Computed properties of V5S4Se6 (P3m1)

V5S4Se6 was derived from Sn5S4Se6 (P3m1; itself made from SnSe2 by substitution) by replacing Sn by V.

How was it computed?
Structure relaxed by r2SCAN+D3(BJ) in the program VASP.

Computing times, on virtual CPUs of a shared Intel Xeon server
Method | k-points | One run
r2SCAN+D3(BJ) (VASP) | 9×9×1 | not given
r2SCAN+D3(BJ) (GPAW) | 9×9×1 | 17 min on 8 CPUs
MS0 (VASP) | 9×9×1 | not given
PBEsol+DMFT (w2dynamics) | 12×12×1 | not given
One run is the wall time to compute the 15-atom cell from scratch, at fixed geometry with those k-points, plus any analysis of its bands, orbitals and charges, which differs between methods. DMFT's k-points and times are for primitive cells, which can have fewer atoms, and one run covers its bands and all the iterations of its loop.

Bulk V5S4Se6 was computed without spin, since parallel spins gain little or nothing in it. At its relaxed geometry under rev-vdW-DF2, an antiparallel start keeps its moments and ends about 15 meV per magnetic atom lower, which may be the k-mesh's error, so whether it is magnetic is left open. The formation energy's elemental references include the S8 molecule. The density of states is a broadened average over interpolated bands, and can be 20% or more from the value at the Fermi level itself.

Where are the atoms?
The crystal is trigonal (P3m1). Its primitive cell in extended XYZ format, in Å:
15
Lattice="3.2645 0 0 -1.6322 2.8271 0 0 0 30.0529" pbc="T T T"
S 0 1.885 7.595
S 0 1.885 13.546
S 0 1.885 19.492
S 1.632 0.942 28.46
Se 1.632 0.942 4.611
Se 0 1.885 1.393
Se 1.632 0.942 10.563
Se 1.632 0.942 16.508
Se 1.632 0.942 22.398
Se 0 1.885 25.546
V 0 0 29.835
V 0 0 6.221
V 0 0 12.17
V 0 0 18.115
V 0 0 23.971

What does the calculation predict?
Property | r2SCAN+D3(BJ)
Formation energy (eV/atom) | −0.897
Volume per atom (Å³) | 18.49
Density of states within 0.4 eV of E_F (states/eV per atom) | 0.63

It has no band gap in r2SCAN+D3(BJ), and the states at the Fermi level are mainly V d. Dynamical mean-field theory (PBEsol+DMFT in w2dynamics; U = 4.9 eV and J = 0.64 eV on V d; a static U of 3 eV on S p and 3 eV on Se p) describes the paramagnet at 600 K. Such results depend on U and J, and some true Mott insulators stay metals. The paramagnet is a Fermi liquid. It has a mass enhancement of 1.5 and no large unscreened d moment.